Relaxed structures: Pb8S5SeTe2

One point defect at a time was put into Pb8S5SeTe2: S vacancy (site 3 of 3); Te-on-S antisite (site 3 of 3); Pb-on-S antisite (site 3 of 3). The perfect cell has 32 atoms. Its lattice was held, and the atoms relaxed.

A neutral S vacancy (site 3 of 3) in Pb8S5SeTe2 (P2/m), 32-atom cell, relaxed in r2SCAN:
{"group": "C2/m", "cell": {"a": 15.049, "b": 8.694, "c": 15.045, "beta": 109.53}, "sites": [["Pb", "4i", 0.0963, 0, 0.8852], ["Pb", "4i", 0.1167, 0.5, 0.8679], ["Pb", "4i", 0.1183, 0, 0.3637], ["Pb", "4i", 0.119, 0.5, 0.364], ["Pb", "8j", 0.1241, 0.2501, 0.6341], ["Pb", "8j", 0.1246, 0.2587, 0.132], ["S", "2b", 0, 0.5, 0], ["S", "4i", 0.2424, 0.5, 0.2483], ["S", "4i", 0.2492, 0, 0.247], ["S", "8j", 0.0013, 0.2452, 0.7533], ["Se", "2c", 0, 0, 0.5], ["Se", "2d", 0, 0.5, 0.5], ["Te", "4e", 0.25, 0.25, 0], ["Te", "4f", 0.25, 0.25, 0.5]]}

A neutral S vacancy (site 3 of 3) in Pb8S5SeTe2 (P2/m), 32-atom cell, relaxed in PBEsol:
{"group": "C2/m", "cell": {"a": 14.859, "b": 8.583, "c": 14.857, "beta": 109.52}, "sites": [["Pb", "4i", 0.1121, 0, 0.869], ["Pb", "4i", 0.1162, 0.5, 0.8672], ["Pb", "4i", 0.1183, 0, 0.3637], ["Pb", "4i", 0.1185, 0.5, 0.3633], ["Pb", "8j", 0.1196, 0.2509, 0.128], ["Pb", "8j", 0.1252, 0.2502, 0.6344], ["S", "2b", 0, 0.5, 0], ["S", "4i", 0.2465, 0.5, 0.2428], ["S", "4i", 0.2476, 0, 0.2454], ["S", "8j", 0.0003, 0.2499, 0.7503], ["Se", "2c", 0, 0, 0.5], ["Se", "2d", 0, 0.5, 0.5], ["Te", "4e", 0.25, 0.25, 0], ["Te", "4f", 0.25, 0.25, 0.5]]}

A neutral Te-on-S antisite (site 3 of 3) in Pb8S5SeTe2 (P2/m), 32-atom cell, relaxed in r2SCAN:
{"group": "C2/m", "cell": {"a": 15.049, "b": 8.694, "c": 15.045, "beta": 109.53}, "sites": [["Pb", "4i", 0.1156, 0.5, 0.8685], ["Pb", "4i", 0.1177, 0.5, 0.3663], ["Pb", "4i", 0.119, 0, 0.3634], ["Pb", "4i", 0.1211, 0, 0.8601], ["Pb", "8j", 0.1235, 0.2515, 0.6315], ["Pb", "8j", 0.1258, 0.2594, 0.1341], ["S", "2b", 0, 0.5, 0], ["S", "4i", 0.2481, 0, 0.7441], ["S", "4i", 0.2493, 0, 0.2477], ["S", "8j", 0.0001, 0.2504, 0.2499], ["Se", "2c", 0, 0, 0.5], ["Se", "2d", 0, 0.5, 0.5], ["Te", "2a", 0, 0, 0], ["Te", "4e", 0.25, 0.25, 0], ["Te", "4f", 0.25, 0.25, 0.5]]}

A neutral Te-on-S antisite (site 3 of 3) in Pb8S5SeTe2 (P2/m), 32-atom cell, relaxed in PBEsol:
{"group": "C2/m", "cell": {"a": 14.859, "b": 8.583, "c": 14.857, "beta": 109.52}, "sites": [["Pb", "4i", 0.1157, 0.5, 0.8678], ["Pb", "4i", 0.1174, 0.5, 0.3659], ["Pb", "4i", 0.1186, 0, 0.3632], ["Pb", "4i", 0.1211, 0, 0.8598], ["Pb", "8j", 0.1236, 0.2518, 0.6319], ["Pb", "8j", 0.1256, 0.2603, 0.1342], ["S", "2b", 0, 0.5, 0], ["S", "4i", 0.248, 0, 0.7436], ["S", "4i", 0.2492, 0, 0.2471], ["S", "8j", 0.0001, 0.2503, 0.2498], ["Se", "2c", 0, 0, 0.5], ["Se", "2d", 0, 0.5, 0.5], ["Te", "2a", 0, 0, 0], ["Te", "4e", 0.25, 0.25, 0], ["Te", "4f", 0.25, 0.25, 0.5]]}

A neutral Pb-on-S antisite (site 3 of 3) in Pb8S5SeTe2 (P2/m), 32-atom cell, relaxed in r2SCAN:
{"group": "C2/m", "cell": {"a": 15.049, "b": 8.694, "c": 15.045, "beta": 109.53}, "sites": [["Pb", "2a", 0, 0, 0], ["Pb", "4i", 0.1145, 0.5, 0.3684], ["Pb", "4i", 0.1185, 0, 0.3642], ["Pb", "4i", 0.1207, 0.5, 0.8666], ["Pb", "4i", 0.1225, 0, 0.8525], ["Pb", "8j", 0.1182, 0.2589, 0.1312], ["Pb", "8j", 0.1246, 0.2517, 0.6319], ["S", "2b", 0, 0.5, 0], ["S", "4i", 0.2348, 0, 0.7439], ["S", "4i", 0.2496, 0.5, 0.7512], ["S", "8j", 0.0006, 0.2522, 0.7479], ["Se", "2c", 0, 0, 0.5], ["Se", "2d", 0, 0.5, 0.5], ["Te", "4e", 0.25, 0.25, 0], ["Te", "4f", 0.25, 0.25, 0.5]]}

A neutral Pb-on-S antisite (site 3 of 3) in Pb8S5SeTe2 (P2/m), 32-atom cell, relaxed in PBEsol:
{"group": "C2/m", "cell": {"a": 14.859, "b": 8.583, "c": 14.857, "beta": 109.52}, "sites": [["Pb", "2a", 0, 0, 0], ["Pb", "4i", 0.1173, 0, 0.8552], ["Pb", "4i", 0.118, 0.5, 0.3664], ["Pb", "4i", 0.1182, 0, 0.3638], ["Pb", "4i", 0.1199, 0.5, 0.8661], ["Pb", "8j", 0.1203, 0.2639, 0.1333], ["Pb", "8j", 0.1247, 0.252, 0.6321], ["S", "2b", 0, 0.5, 0], ["S", "4i", 0.2474, 0, 0.7448], ["S", "4i", 0.2495, 0, 0.2479], ["S", "8j", 0.0001, 0.2539, 0.7474], ["Se", "2c", 0, 0, 0.5], ["Se", "2d", 0, 0.5, 0.5], ["Te", "4e", 0.25, 0.25, 0], ["Te", "4f", 0.25, 0.25, 0.5]]}
